Relaxed structures: Co3NiCu2

Films of Co3NiCu2 with (11-20) faces were cut to different thicknesses. Each has the bulk's composition, and bare surfaces. Indices refer to the conventional cell of the ordered crystal (P-6m2). The in-plane lattice was held at the bulk's, and all atoms relaxed.

Co3NiCu2 (P-6m2), spin-polarized, relaxed in PBEsol:
{"group": "P-6m2", "cell": {"a": 2.463, "c": 12.179}, "sites": [["Co", "1d", "1/3", "2/3", 0.5], ["Co", "2i", "2/3", "1/3", 0.3396], ["Cu", "2h", "1/3", "2/3", 0.1683], ["Ni", "1e", "2/3", "1/3", 0]]}

The (11-20) surface of Co3NiCu2 (P-6m2), 3.7 Å film, spin-polarized, relaxed in PBEsol:
18
Lattice="12.1792 0 0 0 4.2659 0 0 0 15.4629" pbc="T T F"
Cu 2.051 0.718 6.522
Cu 10.129 0.718 6.522
Co 6.09 0.595 6.578
Ni 0 3.612 6.607
Co 4.117 3.587 6.625
Co 8.062 3.587 6.625
Co 4.143 1.437 7.731
Co 8.036 1.437 7.731
Ni 0 1.474 7.731
Cu 2.034 2.826 7.731
Co 6.09 2.759 7.731
Cu 10.145 2.826 7.731
Co 4.117 3.587 8.838
Co 8.062 3.587 8.838
Co 6.09 0.595 8.885
Cu 2.051 0.718 8.941
Cu 10.129 0.718 8.941
Ni 0 3.612 8.856

The (11-20) surface of Co3NiCu2 (P-6m2), 4.9 Å film, spin-polarized, relaxed in r2SCAN:
24
Lattice="12.3396 0 0 0 4.2866 0 0 0 16.6944" pbc="T T F"
Cu 2.056 0.708 6.53
Cu 10.284 0.708 6.53
Co 6.17 0.663 6.619
Ni 0 3.623 6.622
Co 4.157 3.597 6.633
Co 8.183 3.597 6.633
Co 4.17 1.422 7.68
Co 8.169 1.422 7.68
Ni 0 1.459 7.716
Cu 2.054 2.84 7.675
Co 6.17 2.841 7.683
Cu 10.286 2.84 7.675
Cu 2.054 0.697 9.019
Co 6.17 0.697 9.011
Cu 10.286 0.697 9.019
Ni 0 3.602 8.978
Co 4.17 3.565 9.014
Co 8.169 3.565 9.014
Ni 0 1.48 10.072
Co 4.157 1.453 10.061
Co 8.183 1.453 10.061
Co 6.17 2.807 10.076
Cu 2.056 2.851 10.164
Cu 10.284 2.851 10.164

The (11-20) surface of Co3NiCu2 (P-6m2), 4.9 Å film, spin-polarized, relaxed in PBEsol:
24
Lattice="12.1792 0 0 0 4.2659 0 0 0 16.6944" pbc="T T F"
Cu 2.039 0.709 6.527
Cu 10.14 0.709 6.527
Co 6.09 0.611 6.632
Ni 0 3.605 6.624
Co 4.116 3.601 6.656
Co 8.063 3.601 6.656
Co 4.112 1.434 7.691
Co 8.067 1.434 7.691
Ni 0 1.45 7.708
Cu 2.031 2.829 7.68
Co 6.09 2.781 7.686
Cu 10.148 2.829 7.68
Co 6.09 0.649 9.008
Cu 2.031 0.696 9.015
Cu 10.148 0.696 9.015
Ni 0 3.583 8.987
Co 4.112 3.567 9.004
Co 8.067 3.567 9.004
Co 4.116 1.468 10.038
Co 8.063 1.468 10.038
Ni 0 1.472 10.07
Co 6.09 2.744 10.062
Cu 2.039 2.842 10.167
Cu 10.14 2.842 10.167

The (11-20) surface of Co3NiCu2 (P-6m2), 6.2 Å film, spin-polarized, relaxed in r2SCAN:
30
Lattice="12.3396 0 0 0 4.2866 0 0 0 17.9259" pbc="T T F"
Cu 2.076 0.718 6.51
Cu 10.263 0.718 6.51
Co 6.17 0.672 6.595
Co 4.157 3.586 6.622
Co 8.182 3.586 6.622
Ni 0 3.661 6.627
Co 4.191 1.43 7.703
Co 8.149 1.43 7.703
Ni 0 1.468 7.706
Cu 2.054 2.843 7.674
Co 6.17 2.828 7.703
Cu 10.285 2.843 7.674
Cu 2.057 0.715 8.963
Co 6.17 0.661 8.963
Cu 10.283 0.715 8.963
Ni 0 3.549 8.963
Co 4.16 3.547 8.963
Co 8.179 3.547 8.963
Co 4.191 1.43 10.223
Co 8.149 1.43 10.223
Ni 0 1.468 10.22
Co 6.17 2.828 10.222
Cu 2.054 2.843 10.252
Cu 10.285 2.843 10.252
Co 6.17 0.672 11.331
Co 4.157 3.586 11.304
Co 8.182 3.586 11.304
Ni 0 3.661 11.299
Cu 2.076 0.718 11.416
Cu 10.263 0.718 11.416

The (11-20) surface of Co3NiCu2 (P-6m2), 6.2 Å film, spin-polarized, relaxed in PBEsol:
30
Lattice="12.1792 0 0 0 4.2659 0 0 0 17.9259" pbc="T T F"
Cu 2.052 0.713 6.51
Cu 10.127 0.713 6.51
Co 6.09 0.645 6.59
Ni 0 3.609 6.635
Co 4.131 3.582 6.635
Co 8.049 3.582 6.635
Co 4.136 1.424 7.706
Co 8.044 1.424 7.706
Ni 0 1.452 7.704
Cu 2.043 2.834 7.681
Co 6.09 2.805 7.7
Cu 10.136 2.834 7.681
Cu 2.04 0.72 8.963
Co 6.09 0.678 8.963
Cu 10.139 0.72 8.963
Co 4.119 3.541 8.963
Co 8.061 3.541 8.963
Ni 0 3.557 8.963
Co 4.136 1.424 10.219
Co 8.044 1.424 10.219
Ni 0 1.452 10.222
Cu 2.043 2.834 10.245
Co 6.09 2.805 10.226
Cu 10.136 2.834 10.245
Co 6.09 0.645 11.336
Ni 0 3.609 11.29
Co 4.131 3.582 11.291
Co 8.049 3.582 11.291
Cu 2.052 0.713 11.415
Cu 10.127 0.713 11.415

The (11-20) surface of Co3NiCu2 (P-6m2), 7.4 Å film, spin-polarized, relaxed in r2SCAN:
36
Lattice="12.3396 0 0 0 4.2866 0 0 0 19.1573" pbc="T T F"
Cu 2.063 0.713 6.505
Cu 10.276 0.713 6.505
Co 6.17 0.678 6.588
Ni 0 3.643 6.638
Co 4.155 3.591 6.627
Co 8.184 3.591 6.627
Co 4.177 1.432 7.682
Co 8.163 1.432 7.682
Ni 0 1.468 7.711
Cu 2.053 2.84 7.674
Cu 10.287 2.84 7.674
Co 6.17 2.851 7.665
Cu 2.061 0.706 8.96
Co 6.17 0.697 8.976
Cu 10.279 0.706 8.96
Ni 0 3.571 8.978
Co 4.185 3.553 8.981
Co 8.155 3.553 8.981
Ni 0 1.428 10.18
Co 4.185 1.409 10.177
Co 8.155 1.409 10.177
Cu 2.061 2.85 10.197
Co 6.17 2.84 10.181
Cu 10.279 2.85 10.197
Ni 0 3.611 11.446
Cu 2.053 0.696 11.483
Co 6.17 0.708 11.492
Cu 10.287 0.696 11.483
Co 4.177 3.576 11.475
Co 8.163 3.576 11.475
Co 4.155 1.448 12.53
Co 8.184 1.448 12.53
Ni 0 1.499 12.519
Co 6.17 2.822 12.57
Cu 2.063 2.857 12.652
Cu 10.276 2.857 12.652

The (11-20) surface of Co3NiCu2 (P-6m2), 7.4 Å film, spin-polarized, relaxed in PBEsol:
36
Lattice="12.1792 0 0 0 4.2659 0 0 0 19.1573" pbc="T T F"
Cu 2.041 0.71 6.512
Cu 10.139 0.71 6.512
Co 6.09 0.655 6.604
Ni 0 3.604 6.634
Co 4.124 3.588 6.648
Co 8.055 3.588 6.648
Ni 0 1.448 7.731
Co 4.131 1.425 7.693
Co 8.048 1.425 7.693
Cu 2.042 2.828 7.675
Co 6.09 2.817 7.695
Cu 10.137 2.828 7.675
Cu 2.05 0.71 8.963
Co 6.09 0.696 8.971
Cu 10.129 0.71 8.963
Co 4.137 3.549 8.974
Co 8.042 3.549 8.974
Ni 0 3.552 8.968
Ni 0 1.419 10.189
Co 4.137 1.417 10.183
Co 8.042 1.417 10.183
Cu 2.05 2.843 10.194
Co 6.09 2.829 10.187
Cu 10.129 2.843 10.194
Ni 0 3.581 11.426
Cu 2.042 0.695 11.482
Co 6.09 0.684 11.463
Cu 10.137 0.695 11.482
Co 4.131 3.558 11.465
Co 8.048 3.558 11.465
Ni 0 1.471 12.523
Co 4.124 1.455 12.509
Co 8.055 1.455 12.509
Cu 2.041 2.843 12.645
Co 6.09 2.788 12.554
Cu 10.139 2.843 12.645
